Relaxed structures from a DFT study of interstitial P in GeO2 (P42/mnm)

They can include metastable forms and reference structures, such as a clean host or a free molecule. Learned potentials proposed many of the starting structures, and made any amorphous part.

A periodic cell (Ge32O64P, charge -1), relaxed in r2SCAN:
97
Lattice="0 8.8233 -5.7402 8.8233 0 -5.7402 -8.8233 0 -5.7402" pbc="T T T"
P 1.26 8.428 -15.797
O -1.417 7.529 -14.347
O 0.797 3.522 -12.917
O -0.823 5.33 -12.942
Ge -2.202 6.642 -12.919
Ge 2.209 6.623 -12.918
O -3.563 7.974 -12.913
O 0.849 7.951 -12.885
O 5.261 7.974 -12.936
O 1.341 1.59 -11.5
O -1.387 3.13 -11.51
O 3.12 3.161 -11.494
Ge -0.004 4.435 -11.498
Ge 4.454 4.46 -11.471
O 1.384 5.749 -11.481
O -3.022 5.753 -11.492
O -5.713 7.375 -11.481
O -1.354 7.512 -11.485
O 3.073 7.497 -11.487
O 7.41 7.518 -11.502
Ge -4.434 8.821 -11.479
Ge 0.045 8.819 -11.477
O -1.081 0.982 -10.057
Ge -2.277 2.28 -10.054
Ge 2.242 2.34 -10.052
O -3.55 3.561 -10.053
O 0.856 3.632 -10.055
O 5.304 3.58 -10.054
O -5.1 5.204 -10.055
O -0.85 5.313 -10.055
O 3.6 5.329 -10.054
Ge -6.501 6.241 -10.051
Ge -2.191 6.641 -10.055
Ge 2.228 6.621 -10.055
Ge 6.632 6.638 -10.052
O -3.562 7.96 -10.054
O 0.881 7.957 -10.056
O 5.263 7.991 -10.056
O -8.109 6.939 -10.015
Ge -4.415 0.018 -8.609
Ge -0.176 0.149 -8.566
O -3.124 1.397 -8.575
O 1.338 1.598 -8.599
O -5.727 3.08 -8.613
O -1.383 3.124 -8.599
O 3.12 3.16 -8.614
Ge -4.352 4.398 -8.565
Ge -0.004 4.434 -8.613
Ge 4.453 4.46 -8.637
O 1.383 5.748 -8.629
O -3.025 5.753 -8.619
O 5.789 5.774 -8.623
O -5.715 7.378 -8.628
O -1.356 7.511 -8.625
O 3.075 7.495 -8.623
Ge -4.432 8.821 -8.629
Ge 0.045 8.818 -8.637
O -7.247 5.449 -8.485
O -5.299 0.856 -7.159
O 3.524 0.858 -7.21
Ge -2.221 2.236 -7.166
Ge 6.603 2.236 -7.202
Ge -6.597 2.269 -7.175
Ge 2.228 2.274 -7.189
O 0.802 3.533 -7.188
O -3.52 3.569 -7.152
O 5.302 3.57 -7.216
O -5.17 5.319 -7.161
O -0.83 5.325 -7.172
O 3.646 5.314 -7.205
Ge -2.206 6.637 -7.191
Ge 2.21 6.624 -7.192
O 0.849 7.949 -7.23
O -0.882 0.913 -7.113
O 1.553 5.479 -5.875
Ge 4.406 0.019 -5.761
Ge 8.64 0.132 -5.807
O 1.373 1.365 -5.754
O 5.698 1.399 -5.794
O 3.096 3.084 -5.753
Ge 0.005 4.405 -5.757
Ge 4.475 4.399 -5.802
O -3.061 1.348 -5.742
O -1.351 3.075 -5.74
O -3.033 5.773 -5.742
O -0.825 0.87 -4.315
O 3.557 0.881 -4.314
O -5.192 0.957 -4.313
Ge -2.204 2.204 -4.314
Ge 2.213 2.207 -4.313
O 0.864 3.535 -4.316
O -0.898 5.209 -4.314
O -3.06 1.348 -2.886
O 1.373 1.363 -2.874
O -1.35 3.075 -2.888
Ge 0.01 4.402 -2.872
O -0.881 0.912 -1.515

A periodic cell (Ge32O64P, charge +1), relaxed in r2SCAN:
97
Lattice="0 8.8233 -5.7402 8.8233 0 -5.7402 -8.8233 0 -5.7402" pbc="T T T"
O 0.855 8.019 -15.8
O 1.328 5.783 -14.374
O -1.322 7.396 -14.342
Ge -0.087 8.795 -14.349
O 0.868 3.587 -12.951
O -3.525 7.933 -12.965
O -0.893 5.24 -12.945
Ge -2.194 6.595 -12.914
Ge 2.187 6.635 -12.938
O 5.298 7.933 -12.894
O 0.84 7.957 -12.929
O -1.304 3.006 -11.481
Ge -4.399 4.422 -11.477
Ge -0.037 4.447 -11.528
O -3.061 5.763 -11.492
O 1.338 5.756 -11.503
O -1.323 7.445 -11.497
O -5.757 7.483 -11.488
O 3.063 7.463 -11.495
Ge -4.343 8.731 -11.529
Ge 0 8.809 -11.495
Ge 8.737 8.794 -11.508
O -1.189 0.592 -10.059
P 1.046 1.936 -10.066
Ge -2.243 2.167 -10.061
Ge 3.17 2.42 -10.06
O 5.065 3.415 -10.06
O -3.523 3.573 -10.061
O 0.852 3.651 -10.062
O -5.273 5.276 -10.061
O -0.88 5.261 -10.06
O 3.54 5.251 -10.061
Ge -6.626 6.628 -10.061
Ge -2.18 6.601 -10.061
Ge 2.192 6.619 -10.06
Ge 6.636 6.64 -10.06
O -3.495 7.915 -10.06
O 0.857 7.955 -10.06
O 5.267 7.956 -10.059
O -5.734 3.062 -8.658
O -3.133 1.389 -8.604
O -1.304 3.006 -8.641
Ge -4.397 4.423 -8.646
Ge -0.036 4.444 -8.594
Ge 4.448 4.522 -8.558
O -3.061 5.764 -8.629
O 1.339 5.755 -8.618
O 5.778 5.755 -8.648
O -1.323 7.446 -8.623
O -5.757 7.482 -8.632
O 3.063 7.463 -8.626
Ge -4.343 8.729 -8.589
Ge 0.001 8.808 -8.624
O 1.244 1.371 -8.389
O 3.179 3.148 -8.424
Ge -6.601 2.208 -7.275
O -5.267 0.823 -7.18
O -0.944 0.805 -7.164
O 3.555 0.822 -7.201
Ge -2.218 2.21 -7.19
Ge 6.606 2.209 -7.19
O -3.488 3.619 -7.216
O 0.867 3.586 -7.17
O 5.335 3.617 -7.166
O -0.891 5.24 -7.176
O -5.254 5.327 -7.234
Ge -2.193 6.595 -7.206
Ge 2.187 6.635 -7.183
O 0.841 7.957 -7.19
Ge 2.219 2.206 -7.111
O 3.57 5.328 -7.147
O -7.574 1.375 -5.993
O -5.642 3.147 -5.956
O -3.087 1.343 -5.758
O 5.691 1.387 -5.777
Ge -4.376 4.522 -5.823
O -1.322 7.396 -5.778
Ge 4.397 -0.001 -5.748
O 1.328 1.347 -5.717
O -1.374 3.061 -5.734
O 3.088 3.061 -5.726
Ge 0.001 4.409 -5.741
O -3.045 5.755 -5.732
O 1.329 5.781 -5.747
O -5.128 0.735 -4.319
O -0.873 0.821 -4.319
O 3.536 0.841 -4.32
Ge -2.181 2.146 -4.32
Ge 2.2 2.2 -4.322
O 0.866 3.558 -4.32
O -0.871 5.255 -4.32
Ge 4.398 -0.001 -2.891
O -3.086 1.341 -2.881
O 1.329 1.347 -2.925
O -1.374 3.061 -2.906
Ge 0.002 4.41 -2.899
O -0.941 0.806 -1.474

A periodic cell (Ge32O64P, charge +3), relaxed in r2SCAN:
97
Lattice="0 8.8233 -5.7402 8.8233 0 -5.7402 -8.8233 0 -5.7402" pbc="T T T"
O 0.82 7.941 -15.771
O -1.343 7.458 -14.374
O 3.012 7.499 -14.35
O 1.333 5.724 -14.307
Ge 4.414 8.803 -14.291
O -3.515 7.835 -13.107
Ge -2.183 6.498 -12.996
O 0.788 3.527 -12.895
O -0.827 5.295 -12.904
Ge 2.186 6.63 -12.897
O 0.788 7.949 -12.893
O 5.25 7.942 -12.891
O -1.395 3.098 -11.48
O 3.016 3.068 -11.48
Ge -0.028 4.418 -11.481
Ge 4.4 4.43 -11.481
O 1.341 5.738 -11.481
O -3.056 5.767 -11.481
O 3.025 7.505 -11.48
O 7.437 7.467 -11.48
O -5.976 7.572 -11.482
O -1.603 7.65 -11.48
Ge -3.37 8.584 -11.48
O -0.822 0.896 -10.074
Ge -2.241 2.208 -10.058
O 0.788 3.527 -10.066
O -5.263 5.337 -10.054
O -0.827 5.295 -10.057
Ge 2.186 6.63 -10.064
Ge 6.605 6.602 -10.058
O 0.787 7.949 -10.068
O 5.249 7.941 -10.07
Ge 2.143 2.332 -9.973
O 5.224 3.533 -10.049
O -3.589 3.558 -10.045
O 3.54 5.286 -10.048
Ge -2.184 6.498 -9.965
Ge -6.699 6.558 -9.989
O -3.515 7.835 -9.853
O 1.334 5.724 -8.655
O 5.791 5.675 -8.656
Ge 4.414 8.803 -8.67
Ge -0.028 0.008 -8.607
O -3.076 1.348 -8.591
O 1.31 1.373 -8.595
O -5.783 3.109 -8.635
O -1.366 3.104 -8.646
O 3.041 3.108 -8.587
O 7.456 3.104 -8.575
Ge -4.43 4.426 -8.607
Ge -0.016 4.416 -8.592
Ge 4.394 4.426 -8.614
O -3.033 5.675 -8.564
O -1.344 7.458 -8.588
O 3.011 7.501 -8.611
O -5.411 0.876 -7.232
O -0.885 0.889 -7.178
O 3.545 0.873 -7.177
Ge 2.195 2.217 -7.167
Ge 6.582 2.208 -7.163
Ge -6.681 2.333 -7.248
Ge -2.166 2.314 -7.202
O -3.6 3.533 -7.172
O 0.851 3.558 -7.181
O 5.235 3.559 -7.175
O -5.284 5.286 -7.173
O -0.838 5.295 -7.174
O 3.561 5.337 -7.167
Ge -2.218 6.602 -7.163
Ge 2.124 6.558 -7.232
O 0.819 7.938 -7.19
Ge 4.393 0 -5.741
Ge 0.019 0.071 -5.741
P -5.486 0.251 -5.74
O -7.175 1.121 -5.743
O 5.747 1.333 -5.74
O 1.352 1.361 -5.74
O -2.961 1.478 -5.74
O -1.326 3.14 -5.741
O 3.04 3.086 -5.741
Ge 0.009 4.428 -5.74
Ge 4.389 4.415 -5.74
O -3.06 5.735 -5.74
O 1.355 5.742 -5.74
Ge -0.069 8.742 -5.741
O -0.884 0.889 -4.302
O 3.546 0.873 -4.304
Ge 2.195 2.218 -4.314
Ge -2.165 2.314 -4.279
O 0.85 3.558 -4.299
O -0.839 5.294 -4.307
O -5.414 0.874 -4.248
Ge -0.028 0.008 -2.874
O -3.076 1.349 -2.89
O 1.312 1.371 -2.886
Ge -0.016 4.416 -2.889
O -0.823 0.897 -1.407

A periodic cell (Ge32O64P, charge +5), relaxed in r2SCAN:
97
Lattice="0 8.8233 -5.7402 8.8233 0 -5.7402 -8.8233 0 -5.7402" pbc="T T T"
O 0.793 7.956 -15.8
O 1.299 5.761 -14.362
O -1.408 7.467 -14.385
Ge -0.06 8.623 -14.272
O -0.887 5.273 -12.974
O 0.875 3.548 -12.891
Ge -2.218 6.614 -12.904
Ge 2.185 6.588 -12.923
O 0.884 7.949 -12.906
O -3.53 7.978 -12.949
O 5.294 7.976 -12.909
Ge -0.062 4.49 -11.559
Ge 4.412 4.574 -11.567
O -1.336 3.059 -11.481
O 1.343 5.721 -11.474
O -3.071 5.77 -11.488
O -5.797 7.429 -11.492
O -1.317 7.453 -11.498
O 3.061 7.454 -11.509
O 7.417 7.467 -11.476
Ge -4.42 8.655 -11.523
Ge 0.028 8.821 -11.49
Ge 4.377 8.819 -11.486
O 1.264 1.361 -11.395
O -0.665 1.064 -10.058
P 0.728 1.908 -10.06
Ge -2.352 2.319 -10.06
Ge 3.975 2.305 -10.071
O 0.803 3.424 -10.059
O -3.585 3.612 -10.06
O 5.273 3.58 -10.061
O -0.849 5.239 -10.06
O -5.299 5.266 -10.062
O 3.572 5.295 -10.062
Ge -6.643 6.562 -10.06
Ge -2.182 6.61 -10.06
Ge 2.203 6.633 -10.061
Ge 6.576 6.591 -10.06
O -3.522 7.937 -10.059
O 0.884 7.978 -10.061
O 5.253 7.966 -10.059
O 1.263 1.36 -8.725
O 5.614 1.428 -8.718
O -3.065 1.35 -8.638
O -5.742 3.065 -8.631
O -1.338 3.06 -8.639
O 3.171 3.077 -8.645
Ge -4.433 4.437 -8.635
Ge -0.061 4.49 -8.561
Ge 4.414 4.564 -8.558
O 1.343 5.722 -8.647
O -3.07 5.769 -8.633
O 5.756 5.781 -8.611
O -5.798 7.433 -8.629
O -1.315 7.454 -8.623
O 3.061 7.454 -8.611
Ge -4.417 8.661 -8.593
Ge 0.03 8.819 -8.632
Ge 4.377 8.82 -8.633
O -0.895 0.819 -7.191
O 3.522 0.836 -7.235
Ge -2.242 2.221 -7.198
Ge 6.583 2.216 -7.18
Ge -6.563 2.251 -7.199
Ge 2.264 2.251 -7.188
O 0.875 3.548 -7.231
O -3.539 3.601 -7.2
O 5.286 3.598 -7.181
O -5.305 5.286 -7.228
O 3.518 5.28 -7.157
Ge -2.217 6.614 -7.218
Ge 2.187 6.584 -7.198
O 0.887 7.948 -7.216
O -5.303 0.835 -7.142
O -0.887 5.271 -7.145
O 1.343 1.364 -5.795
O -1.332 3.022 -5.776
O 3.081 3.065 -5.753
O -3.066 5.783 -5.769
O 1.299 5.76 -5.759
Ge -0.056 8.621 -5.848
O 5.761 1.347 -5.74
O -3.226 1.437 -5.653
O -5.66 3.083 -5.744
Ge 0.008 4.395 -5.743
Ge 4.393 4.435 -5.748
O -5.363 0.652 -4.319
O -0.85 0.807 -4.321
O 3.531 0.857 -4.32
Ge -2.03 2.165 -4.318
Ge 2.199 2.199 -4.322
O 0.849 3.531 -4.32
O -0.905 5.229 -4.32
O -1.33 3.024 -2.862
Ge 0.007 4.397 -2.896
O 1.343 1.362 -2.848
O -0.889 0.818 -1.448

A periodic cell (Ge32O64P, atomic moments summing to 0.8 μB), relaxed in r2SCAN:
97
Lattice="0 8.8233 -5.7402 8.8233 0 -5.7402 -8.8233 0 -5.7402" pbc="T T T"
P 1.266 8.373 -15.821
O -1.385 7.55 -14.347
O 0.795 3.515 -12.911
O -0.825 5.326 -12.941
Ge 2.21 6.623 -12.915
Ge -2.191 6.653 -12.921
O -3.585 7.959 -12.902
O 0.843 7.963 -12.885
O 5.24 7.958 -12.944
O 1.356 1.562 -11.5
O -1.377 3.111 -11.505
O 3.115 3.17 -11.496
Ge -0.009 4.439 -11.497
Ge 4.455 4.476 -11.473
O -3.009 5.751 -11.494
O 1.382 5.751 -11.484
O -1.359 7.522 -11.481
O 3.066 7.502 -11.49
O 7.43 7.543 -11.505
O -5.839 7.451 -11.432
O -0.984 0.951 -10.055
Ge -2.239 2.247 -10.053
Ge 2.235 2.37 -10.051
O -3.532 3.539 -10.054
O 0.851 3.629 -10.053
O 5.294 3.587 -10.052
O -5.06 5.224 -10.054
O -0.844 5.314 -10.054
O 3.6 5.339 -10.053
Ge -2.192 6.64 -10.055
Ge 2.225 6.627 -10.054
Ge 6.644 6.656 -10.051
O -3.592 7.951 -10.055
O 0.876 7.959 -10.059
O 5.265 7.986 -10.053
Ge -6.535 6.131 -10.046
O -8.112 6.937 -10.04
O -5.823 7.437 -8.671
Ge -4.415 0.015 -8.609
O -3.091 1.373 -8.586
O 1.35 1.569 -8.595
O -5.725 3.092 -8.617
O -1.374 3.11 -8.604
O 3.113 3.17 -8.609
Ge -4.325 4.386 -8.569
Ge -0.008 4.438 -8.61
Ge 4.453 4.479 -8.633
O -3.011 5.749 -8.617
O 1.383 5.748 -8.624
O 5.802 5.787 -8.622
O -1.363 7.521 -8.629
O 3.065 7.502 -8.617
Ge -0.105 0.165 -8.525
O -7.267 5.444 -8.482
O -5.289 0.868 -7.163
O 3.535 0.867 -7.204
Ge -2.223 2.231 -7.169
Ge 6.595 2.233 -7.201
Ge -6.592 2.276 -7.18
Ge 2.233 2.279 -7.181
O 0.797 3.522 -7.191
O 5.298 3.566 -7.22
O -5.163 5.338 -7.179
O -0.827 5.325 -7.168
O 3.658 5.341 -7.185
Ge -2.198 6.645 -7.19
Ge 2.204 6.623 -7.194
O 0.834 7.954 -7.239
O -0.874 0.923 -7.104
O -3.521 3.564 -7.147
Ge 8.686 0.146 -5.856
O 1.552 5.454 -5.878
Ge 4.408 0.015 -5.758
O 1.378 1.366 -5.751
O 5.733 1.372 -5.782
Ge -0.012 4.383 -5.758
Ge 4.499 4.39 -5.797
Ge -4.433 0.008 -5.74
Ge 0.037 0.006 -5.726
O -3.075 1.348 -5.736
O -1.364 3.072 -5.739
O 3.099 3.095 -5.747
O -3.021 5.784 -5.741
O -5.276 0.911 -4.311
O -0.833 0.882 -4.316
O 3.567 0.882 -4.313
Ge -2.219 2.209 -4.313
Ge 2.221 2.205 -4.312
O 0.861 3.534 -4.312
O -0.889 5.218 -4.312
Ge -4.435 0.002 -2.886
Ge 0.037 0.004 -2.913
O -3.077 1.347 -2.891
O 1.377 1.364 -2.874
O -1.365 3.073 -2.888
Ge -0.012 4.381 -2.867
O -0.877 0.924 -1.533

A periodic cell (Ge32O64P, charge +4, atomic moments summing to 0.7 μB), relaxed in r2SCAN:
97
Lattice="0 8.8233 -5.7402 8.8233 0 -5.7402 -8.8233 0 -5.7402" pbc="T T T"
O 0.827 7.938 -15.782
O -1.362 7.465 -14.366
O 3.011 7.507 -14.356
O 1.333 5.722 -14.304
Ge 4.417 8.797 -14.288
O -3.556 7.838 -13.055
Ge -2.185 6.48 -12.998
O 0.78 3.527 -12.896
O -0.826 5.293 -12.908
Ge 2.186 6.631 -12.895
O 5.247 7.936 -12.895
O 0.791 7.955 -12.899
O -1.394 3.095 -11.481
O 3.002 3.075 -11.48
Ge -0.032 4.421 -11.481
Ge 4.401 4.441 -11.481
O 1.335 5.742 -11.481
O -3.046 5.76 -11.481
O 3.024 7.509 -11.481
O 7.423 7.457 -11.481
O -5.902 7.589 -11.481
O -1.573 7.636 -11.48
Ge -3.235 8.576 -11.481
O -0.818 0.892 -10.074
Ge -2.242 2.207 -10.06
O 0.779 3.526 -10.066
O -5.259 5.338 -10.057
O -0.826 5.293 -10.053
Ge 2.186 6.631 -10.066
Ge 6.6 6.597 -10.057
O 5.247 7.936 -10.066
O 0.79 7.955 -10.062
Ge 2.149 2.372 -9.96
O 5.219 3.535 -10.05
O -3.585 3.559 -10.044
O 3.536 5.285 -10.046
Ge -6.695 6.547 -9.981
Ge -2.185 6.48 -9.963
O -3.556 7.838 -9.906
O 1.333 5.722 -8.657
O 5.779 5.686 -8.654
Ge 4.417 8.797 -8.673
Ge -0.027 0.007 -8.609
O -3.078 1.339 -8.588
O 1.338 1.365 -8.609
O -5.773 3.111 -8.643
O -1.368 3.1 -8.647
O 3.05 3.111 -8.578
O 7.456 3.1 -8.574
Ge -4.428 4.429 -8.609
Ge -0.02 4.414 -8.59
Ge 4.395 4.43 -8.612
O -3.045 5.687 -8.567
O -1.362 7.466 -8.595
O 3.011 7.507 -8.605
Ge -6.674 2.372 -7.261
O -5.357 0.886 -7.181
O -0.894 0.885 -7.17
O 3.55 0.874 -7.182
Ge 2.201 2.216 -7.163
Ge 6.582 2.207 -7.161
Ge -2.175 2.317 -7.211
O -3.604 3.534 -7.171
O 0.848 3.553 -7.18
O 5.238 3.559 -7.177
O -5.287 5.285 -7.175
O -0.841 5.292 -7.172
O 3.565 5.338 -7.164
Ge 2.128 6.547 -7.24
Ge -2.224 6.597 -7.164
O 0.827 7.937 -7.179
Ge 4.393 -0.001 -5.741
Ge 0.043 0.078 -5.74
P -5.648 0.295 -5.74
O -7.168 1.104 -5.741
O 5.75 1.327 -5.74
O 1.36 1.362 -5.74
O -3.033 1.479 -5.74
O -1.343 3.123 -5.741
O 3.043 3.087 -5.74
Ge 0.006 4.421 -5.74
Ge 4.391 4.409 -5.74
O -3.062 5.732 -5.74
O 1.364 5.754 -5.74
Ge -0.102 8.72 -5.74
O -5.358 0.886 -4.3
O -0.894 0.885 -4.311
O 3.55 0.874 -4.299
Ge 2.202 2.216 -4.318
Ge -2.175 2.317 -4.271
O 0.848 3.553 -4.301
O -0.841 5.291 -4.309
Ge -0.027 0.007 -2.872
O -3.077 1.339 -2.893
O 1.339 1.364 -2.872
Ge -0.02 4.414 -2.892
O -0.819 0.892 -1.407

A periodic cell (Ge78O156P, charge +3), relaxed in r2SCAN:
235
Lattice="0 13.235 2.8701 -13.235 0 2.8701 8.8233 4.4117 11.4803" pbc="T T T"
O -5.269 0.876 1.429
O -0.802 0.894 1.404
Ge -2.199 2.234 1.422
O -0.867 5.289 1.449
P -9.888 0.243 2.87
O -11.585 1.131 2.87
O -3.032 1.362 2.861
O 1.325 1.382 2.874
O -7.342 1.474 2.87
O -5.711 3.138 2.87
O -1.344 3.075 2.866
Ge -0.021 4.43 2.888
Ge -4.38 4.455 2.871
O -7.465 5.771 2.873
O -3.049 5.769 2.871
O 1.343 5.751 2.865
O -5.758 7.492 2.874
O -1.351 7.476 2.872
Ge -0.022 8.803 2.871
O -3.07 10.156 2.871
Ge -0.074 13.141 2.87
Ge -6.566 10.878 4.221
Ge -2.197 2.227 4.314
Ge 2.196 2.209 4.325
Ge -6.543 2.317 4.336
O -12.433 3.558 4.279
O -7.965 3.567 4.304
O -3.544 3.566 4.31
O 0.857 3.56 4.3
O -9.688 5.275 4.308
O -5.255 5.292 4.317
O -0.861 5.276 4.316
Ge -11.044 6.623 4.305
Ge -6.608 6.627 4.308
Ge -2.193 6.613 4.311
Ge 2.195 6.614 4.308
O -3.54 7.947 4.295
O -7.976 7.975 4.305
O 0.85 7.964 4.308
O -9.676 9.726 4.313
O -5.216 9.663 4.327
O -0.855 9.685 4.311
Ge -2.228 11.002 4.32
O -3.603 12.348 4.327
O 0.821 12.341 4.32
O -9.81 0.868 4.35
Ge -11.086 2.348 4.369
O -7.493 1.36 5.703
O -1.342 3.067 5.744
O 3.067 3.066 5.737
Ge 0.009 4.408 5.74
O -7.47 5.776 5.741
O -3.054 5.766 5.746
O 1.347 5.758 5.742
O -10.189 7.487 5.74
O -5.761 7.489 5.747
O -1.353 7.473 5.746
O 3.047 7.488 5.736
Ge -8.839 8.813 5.74
Ge -4.362 8.763 5.745
O -11.892 10.147 5.74
O -7.467 10.176 5.739
O -1.375 11.902 5.734
O -10.386 11.982 5.74
O -5.989 12.037 5.739
Ge -7.753 12.981 5.74
Ge -0.015 13.245 5.749
Ge -4.361 13.304 5.739
O -10.168 3.092 5.761
O -5.746 3.092 5.778
Ge -8.809 4.443 5.75
Ge -4.387 4.438 5.75
Ge -0.022 8.799 5.753
O -3.06 10.146 5.751
O 1.328 10.143 5.786
Ge -6.633 2.2 7.184
O 0.864 3.547 7.165
O -7.967 3.558 7.172
O -3.548 3.557 7.176
O 5.271 3.558 7.173
O -9.678 5.287 7.178
O -5.261 5.285 7.18
O -0.852 5.266 7.17
O 3.555 5.278 7.176
Ge -6.613 6.621 7.185
Ge -2.19 6.601 7.185
Ge 2.203 6.617 7.178
O -3.538 7.943 7.193
O -7.976 7.976 7.175
O 0.848 7.953 7.183
O -9.675 9.727 7.166
O -5.218 9.662 7.158
O -0.866 9.679 7.181
O 3.551 9.69 7.175
Ge -11.112 10.949 7.234
Ge -2.205 11.025 7.179
Ge 2.204 11.036 7.199
O -3.601 12.355 7.151
O 0.852 12.381 7.169
O -5.271 14.113 7.177
O -0.867 14.101 7.175
Ge -6.566 10.879 7.257
O -7.886 12.249 7.375
O -5.761 3.062 8.607
O -1.345 3.066 8.601
O 3.073 3.061 8.595
Ge -8.822 4.418 8.613
Ge -4.416 4.406 8.61
Ge 0.005 4.401 8.587
Ge 4.411 4.415 8.608
O -3.058 5.746 8.611
O 1.341 5.748 8.61
O 5.774 5.747 8.622
O -7.475 5.765 8.609
O -5.762 7.49 8.614
O -1.341 7.468 8.615
O 3.053 7.475 8.614
Ge -8.84 8.803 8.624
Ge -4.384 8.801 8.629
Ge 0.002 8.823 8.613
Ge 4.402 8.82 8.613
O -3.068 10.168 8.612
O 1.347 10.171 8.616
O -5.718 11.834 8.63
O -10.194 11.895 8.596
O -1.366 11.897 8.604
O 3.06 11.9 8.614
Ge -4.411 13.226 8.614
Ge -0.009 13.233 8.61
Ge 4.407 13.239 8.628
O -3.069 14.58 8.599
O 1.344 14.576 8.608
O -7.448 10.093 8.663
Ge -8.801 13.207 8.676
O 0.87 3.53 10.011
O -5.276 5.274 10.042
O -0.854 5.26 10.045
Ge -6.624 6.619 10.049
Ge -2.208 6.609 10.029
Ge 2.19 6.608 10.035
Ge 6.608 6.623 10.048
O 5.267 7.965 10.046
O -5.262 9.674 10.045
O -0.856 9.691 10.042
O 3.559 9.697 10.041
Ge -2.211 11.029 10.046
Ge 2.203 11.035 10.046
O -3.552 12.38 10.049
O 0.847 12.37 10.041
O 5.266 12.375 10.048
O -9.683 14.093 10.04
O -5.29 14.085 10.033
O -0.864 14.093 10.042
O 3.551 14.096 10.044
Ge -2.211 15.437 10.038
Ge 2.206 15.438 10.037
O -3.554 3.558 10.05
O 3.541 5.262 10.053
O -7.987 7.941 10.058
O -3.546 7.957 10.06
O 0.854 7.961 10.052
Ge -6.603 11.016 10.074
O -7.958 12.363 10.077
Ge 0.026 4.378 11.411
O 3.076 7.502 11.443
Ge -4.428 4.42 11.471
Ge 4.41 4.4 11.473
O 5.774 5.745 11.489
O -3.083 5.787 11.479
O 1.333 5.766 11.517
O -5.759 7.473 11.485
O -1.34 7.495 11.461
O 7.464 7.502 11.473
Ge -4.434 8.833 11.47
Ge 0.013 8.852 11.474
Ge 4.428 8.853 11.472
O -7.474 10.161 11.487
O -3.065 10.153 11.484
O 1.357 10.17 11.483
O 5.772 10.174 11.479
O -5.758 11.889 11.487
O -1.358 11.887 11.479
O 3.06 11.897 11.476
Ge -4.417 13.241 11.476
Ge -0.006 13.23 11.474
Ge 4.408 13.232 11.473
O -7.488 14.584 11.48
O -3.075 14.587 11.471
O 1.352 14.569 11.465
O 5.755 14.576 11.468
O -5.214 5.301 12.948
O -0.984 5.277 12.87
Ge 2.279 6.727 12.884
Ge -2.261 6.756 12.853
O -3.607 7.966 12.944
O 0.857 7.974 12.92
O 5.274 7.977 12.908
O -5.279 9.698 12.903
O -0.865 9.682 12.917
O 3.567 9.705 12.909
Ge -6.632 11.04 12.911
Ge -2.219 11.037 12.909
Ge 2.212 11.042 12.912
Ge 6.613 11.042 12.913
O -3.567 12.37 12.909
O 0.837 12.353 12.905
O 5.277 12.369 12.904
O -5.284 14.093 12.908
O -0.861 14.1 12.912
O 3.57 14.081 12.906
O 7.965 14.098 12.913
Ge -6.62 15.449 12.912
Ge -2.207 15.447 12.889
Ge 2.229 15.419 12.879
Ge 6.593 15.422 12.9
O 5.272 16.787 12.912
Ge -4.464 8.882 14.349
O -3.071 10.167 14.349
O -5.764 11.883 14.348
Ge -4.441 13.218 14.337
Ge -0.016 13.217 14.335
Ge 4.433 13.214 14.332
O 1.38 14.501 14.295
O -3.084 14.555 14.302
O 3.107 16.242 14.326
O -1.361 7.481 14.352
Ge 0.011 8.86 14.351
O -1.364 11.892 14.354
O -5.771 16.309 14.356
O -1.369 16.303 14.363
O 7.424 16.281 14.356
O 0.938 16.659 15.585
Ge -2.29 15.361 15.725
O -3.564 12.38 15.779
O -3.59 16.751 15.773
